Relaxed structures: SrGe2As2

Sheets with different numbers of (0001) layers were taken from layered SrGe2As2, stacked as in the bulk. Indices refer to the conventional cell of the ordered crystal (R-3m). Each sheet stands free in vacuum, and its atoms and in-plane lattice relaxed.

SrGe2As2 (R-3m), relaxed in rev-vdW-DF2 (VASP):
{"group": "R-3m", "cell": {"a": 4.041, "c": 25.68}, "sites": [["As", "6c", 0, 0, 0.4133], ["Ge", "6c", 0, 0, 0.2056], ["Sr", "3a", 0, 0, 0]]}

SrGe2As2 (R-3m), relaxed in LDA (GPAW):
{"group": "R-3m", "cell": {"a": 3.963, "c": 24.938}, "sites": [["As", "6c", 0, 0, 0.4146], ["Ge", "6c", 0, 0, 0.2039], ["Sr", "3a", 0, 0, 0]]}

A sheet of SrGe2As2 (R-3m), 1 layer, relaxed in r2SCAN+rVV10 (VASP):
5
Lattice="3.9313 0 0 -1.9656 3.4046 0 0 0 19.5561" pbc="T T F"
Ge 1.966 1.135 6.412
As 0 2.27 7.675
Sr 0 0 9.778
As 1.966 1.135 11.881
Ge 0 2.27 13.144

A sheet of SrGe2As2 (R-3m), 1 layer, relaxed in rev-vdW-DF2 (VASP):
5
Lattice="3.9625 0 0 -1.9813 3.4316 0 0 0 19.5561" pbc="T T F"
Ge 1.981 1.144 6.405
As 0 2.288 7.69
Sr 0 0 9.778
As 1.981 1.144 11.866
Ge 0 2.288 13.151

A sheet of SrGe2As2 (R-3m), 1 layer, relaxed in LDA (GPAW):
5
Lattice="3.8766 0 0 -1.9383 3.3572 0 0 0 19.5561" pbc="T T F"
Ge 1.938 1.119 6.456
As 0 2.238 7.717
Sr 0 0 9.778
As 1.938 1.119 11.839
Ge 0 2.238 13.1

A sheet of SrGe2As2 (R-3m), 2 layers, relaxed in r2SCAN+rVV10 (VASP):
10
Lattice="3.9685 0 0 -1.9843 3.4368 0 0 0 28.1149" pbc="T T F"
Ge 1.984 1.146 6.413
As 0 2.291 7.669
Sr 0 0 9.757
As 1.984 1.146 11.851
Ge 0 2.291 13.07
Ge 0 0 15.045
As 1.984 1.146 16.263
Sr 0 2.291 18.358
As 0 0 20.446
Ge 1.984 1.146 21.702

A sheet of SrGe2As2 (R-3m), 2 layers, relaxed in rev-vdW-DF2 (VASP):
10
Lattice="4.0015 0 0 -2.0007 3.4654 0 0 0 28.1149" pbc="T T F"
Ge 2.001 1.155 6.398
As 0 2.31 7.675
Sr 0 0 9.74
As 2.001 1.155 11.816
Ge 0 2.31 13.056
Ge 0 0 15.059
As 2.001 1.155 16.299
Sr 0 2.31 18.375
As 0 0 20.44
Ge 2.001 1.155 21.717

A sheet of SrGe2As2 (R-3m), 2 layers, relaxed in LDA (GPAW):
10
Lattice="3.9196 0 0 -1.9598 3.3945 0 0 0 28.1149" pbc="T T F"
Ge 1.96 1.131 6.566
As 0 2.263 7.817
Sr 0 0 9.853
As 1.96 1.131 11.907
Ge 0 2.263 13.124
Ge 0 0 14.991
As 1.96 1.131 16.208
Sr 0 2.263 18.262
As 0 0 20.298
Ge 1.96 1.131 21.549

A sheet of SrGe2As2 (R-3m), 3 layers, relaxed in r2SCAN+rVV10 (VASP):
15
Lattice="3.9807 0 0 -1.9903 3.4474 0 0 0 36.6736" pbc="T T F"
Ge 1.99 1.149 6.425
As 0 2.298 7.678
Sr 0 0 9.759
As 1.99 1.149 11.847
Ge 0 2.298 13.061
Ge 0 0 15.033
As 1.99 1.149 16.25
Sr 0 2.298 18.337
As 0 0 20.424
Ge 1.99 1.149 21.64
Ge 0 2.298 23.612
As 0 0 24.827
Sr 1.99 1.149 26.915
As 0 2.298 28.995
Ge 0 0 30.248

A sheet of SrGe2As2 (R-3m), 3 layers, relaxed in rev-vdW-DF2 (VASP):
15
Lattice="4.0147 0 0 -2.0074 3.4769 0 0 0 36.6736" pbc="T T F"
Ge 2.007 1.159 6.381
As 0 2.318 7.656
Sr 0 0 9.717
As 2.007 1.159 11.789
Ge 0 2.318 13.022
Ge 0 0 15.033
As 2.007 1.159 16.27
Sr 0 2.318 18.337
As 0 0 20.403
Ge 2.007 1.159 21.64
Ge 0 2.318 23.652
As 0 0 24.885
Sr 2.007 1.159 26.956
As 0 2.318 29.018
Ge 0 0 30.293

A sheet of SrGe2As2 (R-3m), 3 layers, relaxed in LDA (GPAW):
15
Lattice="3.9343 0 0 -1.9671 3.4072 0 0 0 36.6736" pbc="T T F"
Ge 1.967 1.136 6.682
As 0 2.271 7.929
Sr 0 0 9.959
As 1.967 1.136 12.006
Ge 0 2.271 13.217
Ge 0 0 15.086
As 1.967 1.136 16.296
Sr 0 2.271 18.337
As 0 0 20.377
Ge 1.967 1.136 21.588
Ge 0 2.271 23.456
As 0 0 24.668
Sr 1.967 1.136 26.714
As 0 2.271 28.745
Ge 0 0 29.992
